Relaxed structures: SrTiO3

Biaxial strain was applied to SrTiO3 in the (0001) plane. Positive strain is tensile. The atoms and the rest of the lattice relaxed, so that the only stress is the imposed one.

SrTiO3 (P63/mmc), +1.2% biaxial strain in the (0001) plane, relaxed in PBEsol:
{"group": "P6_3/mmc", "cell": {"a": 5.616, "c": 13.595}, "sites": [["O", "6h", 0.023, 0.5115, 0.75], ["O", "12k", 0.1642, 0.3285, 0.5821], ["Sr", "2b", 0, 0, 0.25], ["Sr", "4f", "1/3", "2/3", 0.1058], ["Ti", "2a", 0, 0, 0], ["Ti", "4f", "1/3", "2/3", 0.6524]]}

SrTiO3 (P63/mmc), +2.4% biaxial strain in the (0001) plane, relaxed in PBEsol:
{"group": "P6_3/mmc", "cell": {"a": 5.683, "c": 13.503}, "sites": [["O", "6h", 0.0256, 0.5128, 0.75], ["O", "12k", 0.1642, 0.3285, 0.582], ["Sr", "2b", 0, 0, 0.25], ["Sr", "4f", "1/3", "2/3", 0.1066], ["Ti", "2a", 0, 0, 0], ["Ti", "4f", "1/3", "2/3", 0.6516]]}

SrTiO3 (P63/mmc), +3.6% biaxial strain in the (0001) plane, relaxed in PBEsol:
{"group": "P6_3/mmc", "cell": {"a": 5.749, "c": 13.415}, "sites": [["O", "6h", 0.0282, 0.5141, 0.75], ["O", "12k", 0.1642, 0.3285, 0.5818], ["Sr", "2b", 0, 0, 0.25], ["Sr", "4f", "1/3", "2/3", 0.1073], ["Ti", "2a", 0, 0, 0], ["Ti", "4f", "1/3", "2/3", 0.6508]]}

SrTiO3 (P63/mmc), +3.6% biaxial strain in the (0001) plane, other dimensions held, relaxed in PBEsol:
{"group": "P6_3/mmc", "cell": {"a": 5.749, "c": 13.694}, "sites": [["O", "6h", 0.0294, 0.5147, 0.75], ["O", "12k", 0.1642, 0.3284, 0.5822], ["Sr", "2b", 0, 0, 0.25], ["Sr", "4f", "1/3", "2/3", 0.1079], ["Ti", "2a", 0, 0, 0], ["Ti", "4f", "1/3", "2/3", 0.6515]]}
